Relaxed structures: InS

The crystal structure of InS was changed from P63/mmc to P-6m2, wurtzite, C2/m or NiAs type. The composition was held, and the atoms and the lattice relaxed within each structure's symmetry.

InS (P63/mmc), started as wurtzite, unstable to distortion according to a learned potential, relaxed in PBE+D3(BJ):
{"group": "P6_3/mmc", "cell": {"a": 4.755, "c": 5.506}, "sites": [["In", "2d", "1/3", "2/3", 0.75], ["S", "2c", "1/3", "2/3", 0.25]]}

InS (P63/mmc), started as NiAs type, unstable to distortion according to a learned potential, relaxed in PBE+D3(BJ):
{"group": "P6_3/mmc", "cell": {"a": 3.818, "c": 7.033}, "sites": [["In", "2a", 0, 0, 0], ["S", "2c", "1/3", "2/3", 0.25]]}
